Relaxed structures: MgTi3O6

Films of MgTi3O6 with (11-20) faces were cut to different thicknesses. Each has the bulk's composition, and bare surfaces. Indices refer to the conventional cell of the ordered crystal (R-3). The in-plane lattice was held at the bulk's, and all atoms relaxed.

MgTi3O6 (R-3), relaxed in PBEsol:
{"group": "R-3", "cell": {"a": 5.162, "c": 13.816}, "sites": [["Mg", "3a", 0, 0, 0], ["O", "18f", 0.0021, 0.6919, 0.4099], ["Ti", "3b", 0, 0, 0.5], ["Ti", "6c", 0, 0, 0.313]]}

MgTi3O6 (R-3), relaxed in r2SCAN:
{"group": "R-3", "cell": {"a": 5.185, "c": 13.817}, "sites": [["Mg", "3a", 0, 0, 0], ["O", "18f", 0.0021, 0.6908, 0.4094], ["Ti", "3b", 0, 0, 0.5], ["Ti", "6c", 0, 0, 0.313]]}

MgTi3O6 (R-3), relaxed in r2SCAN+rVV10:
{"group": "R-3", "cell": {"a": 5.174, "c": 13.753}, "sites": [["Mg", "3a", 0, 0, 0], ["O", "18f", 0.0014, 0.3116, 0.4097], ["Ti", "3b", 0, 0, 0.5], ["Ti", "6c", 0, 0, 0.3125]]}

The (11-20) surface of MgTi3O6 (R-3), 5.2 Å film, relaxed in HSE06:
20
Lattice="7.5573 0.002 0 -0.4568 5.4835 0 0 0 17.5511" pbc="T T F"
O 6.923 0.969 6.721
O 4.221 4.596 6.656
O 1.595 2.564 6.75
Mg 3.39 3.016 7.449
Ti 1.253 0.82 7.497
Ti -0.127 2.612 7.628
Ti 5.586 5.049 7.581
O -0.021 4.548 8.067
O 5.476 2.916 8.172
O 3.053 1.091 8.399
O 0.498 1.652 9.153
O 5.175 5.312 9.379
O 3.115 3.678 9.484
Ti 3.677 0.131 9.923
Ti 5.065 3.18 9.97
Ti 2.298 1.922 10.054
Mg -0.297 5.21 10.103
O 1.955 0.178 10.801
O 4.185 1.775 10.83
O 6.43 3.632 10.895

The (11-20) surface of MgTi3O6 (R-3), 5.2 Å film, relaxed in PBEsol:
20
Lattice="7.5329 -0.0001 0 -0.4569 5.4667 0 0 0 17.5511" pbc="T T F"
O 4.192 4.601 6.637
O 6.963 0.937 6.709
O 1.585 2.515 6.775
Mg 3.402 3 7.415
Ti 1.292 0.785 7.596
Ti -0.167 2.624 7.577
Ti 5.592 4.993 7.571
O 0.058 4.535 8.142
O 5.448 2.887 8.166
O 3.092 1.014 8.397
O 0.446 1.719 9.155
O 3.023 3.665 9.409
O 5.166 5.313 9.385
Ti 3.705 0.11 9.974
Ti 2.246 1.949 9.955
Ti 5.022 3.207 9.98
Mg -0.32 5.2 10.136
O 1.953 0.218 10.776
O 4.108 1.797 10.842
O 6.422 3.599 10.914

The (11-20) surface of MgTi3O6 (R-3), 5.2 Å film, relaxed in r2SCAN:
20
Lattice="7.5535 0.0167 0 -0.4459 5.4743 0 0 0 17.5511" pbc="T T F"
O 6.957 0.952 6.695
O 1.61 2.536 6.739
O 4.199 4.619 6.656
Mg 3.407 3.013 7.435
Ti 1.288 0.792 7.534
Ti -0.134 2.612 7.575
Ti 5.598 5.033 7.576
O 0.036 4.539 8.119
O 5.473 2.909 8.16
O 3.076 1.06 8.405
O 0.478 1.685 9.147
O 3.072 3.681 9.433
O 5.189 5.327 9.391
Ti 3.688 0.133 9.976
Ti 2.266 1.953 10.017
Ti 5.063 3.203 9.975
Mg -0.299 5.207 10.116
O 1.943 0.21 10.812
O 4.15 1.81 10.856
O 6.463 3.618 10.895

The (11-20) surface of MgTi3O6 (R-3), 5.2 Å film, relaxed in r2SCAN+rVV10:
20
Lattice="7.5303 0.0243 0 -0.439 5.454 0 0 0 17.5511" pbc="T T F"
O 6.945 0.943 6.689
O 1.611 2.52 6.732
O 4.17 4.626 6.667
Mg 3.4 3.005 7.434
Ti 1.296 0.778 7.54
Ti -0.132 2.601 7.559
Ti 5.582 5.017 7.578
O 0.053 4.518 8.132
O 5.454 2.903 8.151
O 3.074 1.058 8.413
O 0.472 1.681 9.139
O 3.053 3.676 9.419
O 5.183 5.314 9.4
Ti 3.677 0.138 9.993
Ti 2.25 1.962 10.011
Ti 5.055 3.2 9.974
Mg -0.293 5.189 10.117
O 1.935 0.219 10.819
O 4.131 1.82 10.862
O 6.467 3.591 10.884

The (11-20) surface of MgTi3O6 (R-3), 7.7 Å film, relaxed in HSE06:
30
Lattice="7.5573 0.002 0 -0.4568 5.4835 0 0 0 20.1323" pbc="T T F"
O 4.213 4.606 6.564
O 6.885 1.057 6.741
O 1.578 2.568 6.747
Mg 3.4 3.011 7.387
Ti 1.272 0.867 7.54
Ti 5.563 5.078 7.503
Ti -0.154 2.664 7.663
O -0.049 4.616 8.026
O 5.43 3.038 8.227
O 3.012 1.039 8.504
O 0.543 1.738 9.205
O 2.941 3.643 9.291
O 5.18 5.44 9.298
Ti 4.818 3.468 10.013
Mg 0 0 10.066
Ti 3.779 0.001 10.066
Ti 2.282 2.017 10.119
O 1.921 0.045 10.834
O 4.159 1.842 10.841
O 6.558 3.748 10.927
O 4.089 4.447 11.628
O 1.67 2.448 11.905
O 7.149 0.87 12.106
Ti 7.254 2.822 12.469
Ti 1.538 0.408 12.63
Ti 5.829 4.618 12.592
Mg 3.7 2.474 12.746
O 5.522 2.918 13.385
O 0.216 4.429 13.391
O 2.888 0.879 13.568

The (11-20) surface of MgTi3O6 (R-3), 7.7 Å film, relaxed in PBEsol:
30
Lattice="7.5329 -0.0001 0 -0.4569 5.4667 0 0 0 20.1323" pbc="T T F"
O 4.202 4.526 6.556
O 6.933 0.978 6.733
O 1.56 2.496 6.734
Mg 3.4 2.94 7.394
Ti 5.592 4.949 7.488
Ti 1.321 0.799 7.629
Ti -0.179 2.651 7.553
O 0.066 4.587 8.148
O 5.432 2.924 8.237
O 3.034 1.021 8.482
O 0.512 1.778 9.176
O 2.94 3.654 9.269
O 5.16 5.358 9.301
Ti 4.851 3.4 9.994
Mg 0 0 10.066
Ti 3.766 0 10.066
Ti 2.225 2.066 10.139
O 1.916 0.109 10.831
O 4.136 1.812 10.864
O 6.564 3.689 10.957
O 4.042 4.446 11.651
O 1.644 2.543 11.896
O 7.01 0.88 11.984
Ti 5.755 4.667 12.503
Ti 1.484 0.518 12.644
Ti 7.255 2.816 12.579
Mg 3.676 2.527 12.738
O 5.516 2.971 13.398
O 0.143 4.489 13.399
O 2.874 0.941 13.576

The (11-20) surface of MgTi3O6 (R-3), 7.7 Å film, relaxed in r2SCAN:
30
Lattice="7.5535 0.0167 0 -0.4459 5.4743 0 0 0 20.1323" pbc="T T F"
O 4.175 4.626 6.578
O 6.907 1.043 6.715
O 1.587 2.535 6.736
Mg 3.414 2.995 7.386
Ti 5.567 5.066 7.496
Ti 1.322 0.83 7.574
Ti -0.156 2.65 7.622
O -0.002 4.607 8.08
O 5.43 3.008 8.195
O 3.043 1.048 8.495
O 0.527 1.756 9.199
O 2.944 3.666 9.27
O 5.189 5.431 9.306
Ti 4.855 3.424 10.005
Mg 0 0 10.066
Ti 3.777 0.008 10.066
Ti 2.253 2.067 10.127
O 1.918 0.06 10.826
O 4.164 1.825 10.862
O 6.58 3.735 10.933
O 4.065 4.443 11.637
O 1.678 2.483 11.938
O 7.11 0.884 12.052
Ti 7.264 2.841 12.511
Ti 1.541 0.425 12.636
Ti 5.785 4.661 12.558
Mg 3.694 2.496 12.746
O 5.521 2.956 13.396
O 0.201 4.448 13.417
O 2.933 0.865 13.554

The (11-20) surface of MgTi3O6 (R-3), 7.7 Å film, relaxed in r2SCAN+rVV10:
30
Lattice="7.5303 0.0243 0 -0.439 5.454 0 0 0 20.1323" pbc="T T F"
O 4.141 4.634 6.595
O 6.894 1.035 6.713
O 1.584 2.523 6.735
Mg 3.405 2.985 7.389
Ti 5.548 5.052 7.5
Ti 1.329 0.816 7.583
Ti -0.152 2.639 7.616
O 0.011 4.588 8.103
O 5.412 3 8.184
O 3.042 1.053 8.497
O 0.524 1.757 9.2
O 2.936 3.658 9.268
O 5.181 5.417 9.31
Ti 4.849 3.41 10.003
Mg 0 0 10.066
Ti 3.765 0.012 10.066
Ti 2.242 2.068 10.129
O 1.911 0.062 10.822
O 4.155 1.82 10.864
O 6.568 3.721 10.932
O 4.049 4.425 11.635
O 1.679 2.478 11.948
O 7.08 0.891 12.029
Ti 7.243 2.839 12.517
Ti 5.763 4.662 12.549
Ti 1.543 0.427 12.632
Mg 3.686 2.494 12.744
O 5.508 2.955 13.397
O 0.197 4.443 13.419
O 2.95 0.844 13.537

The (11-20) surface of MgTi3O6 (R-3), 10.3 Å film, relaxed in HSE06:
40
Lattice="7.5573 0.002 0 -0.4568 5.4835 0 0 0 22.7136" pbc="T T F"
O 4.376 4.42 6.515
O 6.878 1.034 6.7
O 1.608 2.553 6.726
Mg 3.421 2.97 7.419
Ti 1.297 0.837 7.5
Ti 5.611 5.061 7.51
Ti -0.132 2.622 7.611
O -0.048 4.585 7.989
O 5.5 2.92 8.342
O 3.058 1.029 8.436
O 0.537 1.686 9.132
O 3.053 3.681 9.308
O 5.163 5.35 9.303
Ti 4.941 3.372 10.019
Ti 3.715 0.069 10.083
Ti 2.286 1.976 10.059
Mg -0.441 5.406 10.063
O 1.888 0.137 10.857
O 4.166 1.885 10.871
O 6.516 3.712 11.029
O 4.134 4.516 11.684
O 6.942 0.86 11.843
O 1.662 2.606 11.856
Ti -0.164 2.674 12.63
Ti 1.264 0.767 12.655
Mg 3.534 2.82 12.651
Ti 5.71 4.856 12.695
O 5.487 2.878 13.41
O 0.04 4.545 13.405
O 3.013 1.056 13.581
O 0.492 1.714 14.277
O 5.151 5.308 14.372
O 3.141 3.641 14.725
Ti 3.682 0.121 15.102
Ti 2.253 1.906 15.213
Ti 5.04 3.168 15.204
Mg -0.328 5.257 15.295
O 1.943 0.189 15.988
O 4.229 1.71 16.013
O 6.275 3.808 16.199

The (11-20) surface of MgTi3O6 (R-3), 10.3 Å film, relaxed in PBEsol:
40
Lattice="7.5329 -0.0001 0 -0.4569 5.4667 0 0 0 22.7136" pbc="T T F"
O 4.249 4.482 6.54
O 6.933 0.976 6.716
O 1.574 2.5 6.749
Mg 3.411 2.946 7.415
Ti 5.606 4.956 7.495
Ti 1.326 0.8 7.623
Ti -0.178 2.636 7.556
O 0.059 4.579 8.134
O 5.451 2.906 8.277
O 3.054 1.014 8.474
O 0.499 1.766 9.16
O 2.979 3.676 9.298
O 5.148 5.347 9.294
Ti 4.907 3.394 10.016
Ti 3.751 0.038 10.092
Ti 2.227 2.041 10.078
Mg 7.08 5.406 10.071
O 1.903 0.137 10.846
O 4.124 1.862 10.879
O 6.52 3.693 11.034
O 4.094 4.507 11.679
O 6.947 0.872 11.835
O 1.635 2.596 11.867
Ti 1.311 0.693 12.635
Ti -0.213 2.695 12.621
Mg 3.534 2.794 12.642
Ti 5.707 4.806 12.697
O 5.466 2.853 13.419
O 0.103 4.524 13.415
O 3.039 0.968 13.553
O 0.484 1.72 14.239
O 5.163 5.294 14.436
O 3.022 3.621 14.579
Ti 2.212 1.934 15.09
Ti 3.716 0.097 15.158
Ti 5.008 3.244 15.218
Mg -0.33 5.254 15.299
O 1.964 0.233 15.965
O 4.138 1.757 15.998
O 6.365 3.718 16.173

The (11-20) surface of MgTi3O6 (R-3), 10.3 Å film, relaxed in r2SCAN:
40
Lattice="7.5535 0.0167 0 -0.4459 5.4743 0 0 0 22.7136" pbc="T T F"
O 4.265 4.519 6.539
O 6.908 1.025 6.688
O 1.606 2.529 6.727
Mg 3.431 2.972 7.408
Ti 5.597 5.045 7.496
Ti 1.33 0.817 7.554
Ti -0.15 2.628 7.582
O 0.005 4.59 8.068
O 5.468 2.951 8.268
O 3.067 1.037 8.461
O 0.52 1.734 9.153
O 3.001 3.692 9.291
O 5.17 5.39 9.297
Ti 4.925 3.403 10.015
Ti 3.746 0.054 10.095
Ti 2.25 2.038 10.07
Mg -0.437 5.407 10.057
O 1.891 0.135 10.849
O 4.146 1.886 10.88
O 6.541 3.717 11.018
O 4.12 4.519 11.695
O 6.961 0.876 11.833
O 1.662 2.61 11.864
Ti 1.304 0.708 12.644
Ti -0.192 2.691 12.619
Mg 3.545 2.813 12.657
Ti 5.737 4.833 12.698
O 5.491 2.846 13.417
O 0.107 4.528 13.422
O 3.033 1.011 13.561
O 0.487 1.708 14.252
O 5.194 5.286 14.446
O 3.103 3.629 14.646
Ti 3.704 0.117 15.132
Ti 2.223 1.928 15.159
Ti 5.064 3.191 15.217
Mg -0.323 5.248 15.305
O 1.948 0.217 15.986
O 4.199 1.737 16.026
O 6.397 3.718 16.175

The (11-20) surface of MgTi3O6 (R-3), 10.3 Å film, relaxed in r2SCAN+rVV10:
40
Lattice="7.5303 0.0243 0 -0.439 5.454 0 0 0 22.7136" pbc="T T F"
O 4.222 4.535 6.559
O 6.898 1.016 6.688
O 1.602 2.518 6.73
Mg 3.422 2.962 7.412
Ti 5.578 5.027 7.501
Ti 1.335 0.804 7.569
Ti -0.148 2.619 7.575
O 0.022 4.573 8.098
O 5.446 2.948 8.257
O 3.064 1.043 8.47
O 0.515 1.738 9.158
O 2.986 3.686 9.292
O 5.162 5.382 9.302
Ti 4.913 3.399 10.017
Ti 3.739 0.058 10.099
Ti 2.236 2.046 10.073
Mg -0.429 5.387 10.057
O 1.886 0.133 10.849
O 4.135 1.884 10.885
O 6.53 3.708 11.016
O 4.107 4.51 11.697
O 6.941 0.88 11.828
O 1.66 2.606 11.865
Ti 1.31 0.693 12.64
Ti -0.194 2.682 12.615
Mg 3.536 2.806 12.657
Ti 5.724 4.819 12.697
O 5.474 2.835 13.411
O 0.12 4.507 13.422
O 3.031 1.001 13.555
O 0.482 1.696 14.244
O 5.191 5.269 14.457
O 3.085 3.621 14.615
Ti 3.694 0.12 15.139
Ti 2.211 1.935 15.145
Ti 5.058 3.191 15.212
Mg -0.316 5.231 15.301
O 1.944 0.221 15.984
O 4.178 1.747 16.025
O 6.415 3.683 16.155
